ZrNi2Si (P63/mmc)

ZrNi2Si was built from ZrNi2Ge (P63/mmc) by replacing Ge by Si.

The geometry is from r2SCAN (VASP, 500 eV cutoff) under symmetry constraints. Single-point runs followed with RPA@r2SCAN (VASP). Values from the machine-learned potential SevenNet-l3i5 follow a separate relaxation.

Computing times, on virtual CPUs of a shared AMD EPYC server
Method | k-points | One run
r2SCAN (VASP) | 11×11×5 | not given
r2SCAN (GPAW) | 11×11×5 | 7.7 min on 4 CPUs
MS-PBEl (VASP) | 11×11×5 | not given
SCAN (VASP) | 11×11×5 | not given
RPA@r2SCAN (VASP) | n/a | not given
SevenNet-l3i5 | n/a | under 1 s on 1 CPU
PBEsol+DMFT (w2dynamics) | 14×14×6 | not given
One run is the wall time to compute the 8-atom cell from scratch, at fixed geometry with those k-points, plus any analysis of its bands, orbitals and charges, which differs between methods. The RPA's time for a cell covers about twenty starts of its program, on the primitive cell and several k-meshes, which count as one run. DMFT's k-points and times are for primitive cells, which can have fewer atoms, and one run covers its bands and all the iterations of its loop.

The properties listed below are for a state with no moment on Ni. The RPA's numerical error is about 5 meV per atom in a crystal with a clear gap and 15 in one without, or at times three times that, so it doesn't resolve smaller differences. Its formation energies count from magnetic elements whose own energies can be 0.1 to 0.2 eV per atom off. The density of states is a broadened average over interpolated bands, and can be 20% or more from the value at the Fermi level itself.

The crystal is hexagonal (P63/mmc). Its primitive cell in extended XYZ format, in Å:
8
Lattice="-1.9741 3.4192 0 -1.9741 -3.4192 0 0 0 8.135" pbc="T T T"
Ni -1.974 -1.14 4.72
Ni -1.974 1.14 3.415
Ni -1.974 1.14 0.652
Ni -1.974 -1.14 7.483
Si 0 0 0
Si 0 0 4.068
Zr -1.974 -1.14 2.034
Zr -1.974 1.14 6.101

Formation energy (eV/atom): r2SCAN gives −0.766, RPA@r2SCAN gives −0.693, SevenNet-l3i5 gives −0.735
Volume per atom (Å³): r2SCAN gives 13.73, SevenNet-l3i5 gives 14.00
Bulk modulus (GPa): SevenNet-l3i5 gives 171
Density of states at E_F (states/eV per atom): r2SCAN gives 0.70

It has no band gap in r2SCAN, and the states at the Fermi level are mainly Ni d and Zr d. Dynamical mean-field theory (PBEsol+DMFT in w2dynamics; U = 8.5 eV and J = 0.93 eV on Ni d) describes the paramagnet at 600 K. Such results depend on U and J. The paramagnet is a Fermi liquid. It has a mass enhancement of 1.2 and no large unscreened d moment.

At 0 K, SevenNet-l3i5 finds no imaginary vibration in a supercell of 32 atoms.